Crystal record: Hf4TiTa (Amm2)

This crystal was built from Ti5W (Cmmm) by replacing 80% of the Ti by Hf in an ordered pattern, then replacing W by Ta.

We optimised the atoms and lattice with plane-wave r2SCAN in our DFT code, keeping the symmetry. We then ran the hybrid HSE06 (our DFT code) on the result. For comparison we relaxed it with PBEsol (our DFT code) and the machine-learned potential PET-OMat-S.

Computing times, on virtual CPUs of a shared AMD EPYC server
Method | k-points | One run
r2SCAN (our DFT code) | 9×9×12 | 4.1 min on 1 CPU
r2SCAN (VASP) | 9×9×12 | not given
PBEsol (our DFT code) | 9×9×12 | 2.8 min on 1 CPU
r2SCAN+rVV10 (VASP) | 9×9×12 | not given
HSE06 (our DFT code) | 7×7×10 | 1.8 min on 12 CPUs
PET-OMat-S | n/a | under 1 s on 1 CPU
PBEsol+DMFT (w2dynamics) | 12×8×8 | not given
One run is the wall time to compute the 6-atom cell from scratch, at fixed geometry with those k-points, plus any analysis of its bands, orbitals and charges, which differs between methods. DMFT's k-points and times are for primitive cells, which can have fewer atoms, and one run covers its bands and all the iterations of its loop.

A machine-learned potential finds that this structure, once disturbed, distorts and gains at least 53 meV per atom. HSE06 tends to make a metal's bands too wide and its moments too large, so a GGA is often nearer to measurement. The density of states is a broadened average over interpolated bands, and can be 20% or more from the value at the Fermi level itself.

The crystal is orthorhombic, Amm2 (No. 38), with a = 3.162 Å, b = 5.100 Å, c = 15.445 Å. Its sites are Hf 2a (0, 0, 0.9942), 2a (0, 0, 0.3454), 2a (0, 0, 0.6607), 2b (1/2, 0, 0.1723); Ti 2b (1/2, 0, 0.8238); Ta 2b (1/2, 0, 0.5036).

At 0 K, PET-OMat-S finds it unstable, with imaginary vibration at the zone centre (down to 55i cm⁻¹). In r2SCAN it is unstable against its elements.

Property | r2SCAN | HSE06 | PBEsol | PET-OMat-S
Formation energy (eV/atom) | 0.180 | n/a | 0.150 | 0.157
Volume per atom (Å³) | 20.75 | n/a | 19.95 | 20.79
Density of states at E_F (states/eV per atom) | 1.58 | 1.23 | 1.67 | n/a

It has no band gap in r2SCAN, and the states at the Fermi level are mainly Hf d and Ti d. It has none in HSE06 either. N12 in the program VASP has no result, as it relaxes the crystal to another structure. Dynamical mean-field theory (PBEsol+DMFT in w2dynamics; U = 3.7 eV and J = 0.57 eV on Ti d) describes the paramagnet at 600 K. Such results depend on U and J. The paramagnet is a Fermi liquid. It has a mass enhancement of 1.1 and no large unscreened d moment.